In5GaAs3Sb3 (Pm)

The starting structure is that of InAs (F-43m), with 1/6 of the In replaced by Ga and 1/2 of the As replaced by Sb in one ordered arrangement.

PBEsol: plane-wave DFT (VASP), gave the structure
PET-MAD-S 1.6: machine-learned potential, relaxed for itself

Computing times, on virtual CPUs of a shared server
Method | k-points | One run
PBEsol (VASP) | 3×6×2 | 5.2 min on 1 CPU
r2SCAN+rVV10 (VASP) | 3×6×2 | 5.3 min on 4 CPUs
HSE06 (VASP) | 2×3×1 | 6.3 min on 2 CPUs
PET-MAD-S 1.6 | n/a | under 1 s on 1 CPU
One run is the wall time to compute the 12-atom cell from scratch, at fixed geometry with those k-points, plus any analysis of its bands, orbitals and charges, which differs between methods.

Formation energy (eV/atom): PBEsol gives −0.114, PET-MAD-S 1.6 gives −0.278
Volume per atom (Å³): PBEsol gives 30.40, PET-MAD-S 1.6 gives 30.58
Bulk modulus (GPa): PET-MAD-S 1.6 gives 50

It has no band gap in PBEsol.

At 0 K, PET-MAD-S 1.6 finds no imaginary vibration in a supercell of 24 atoms.

data_In5GaAs3Sb3
_symmetry_space_group_name_H-M 'Pm'
_symmetry_Int_Tables_number 6
_cell_length_a 7.656
_cell_length_b 4.404
_cell_length_c 10.818
_cell_angle_alpha 90
_cell_angle_beta 90.01
_cell_angle_gamma 90
loop_
_atom_site_label
_atom_site_fract_x
_atom_site_fract_y
_atom_site_fract_z
Ga1 0.8238 0.5 0.5884
As1 0.9981 0 0.0045
As2 0.6806 0 0.6578
As3 0.3325 0 0.3335
In1 0.6817 0 0.9042
In2 0.3468 0 0.5791
In3 0.0077 0 0.2501
In4 0.1535 0.5 0.9224
In5 0.4899 0.5 0.2542
Sb1 0.5018 0.5 0.9963
Sb2 0.1536 0.5 0.6643
Sb3 0.8301 0.5 0.3454

In has 2 As at 2.64 to 2.69 and 2 Sb at 2.78 to 2.81 Å; Ga has 2 As at 2.57 and 2 Sb at 2.63 to 2.65 Å.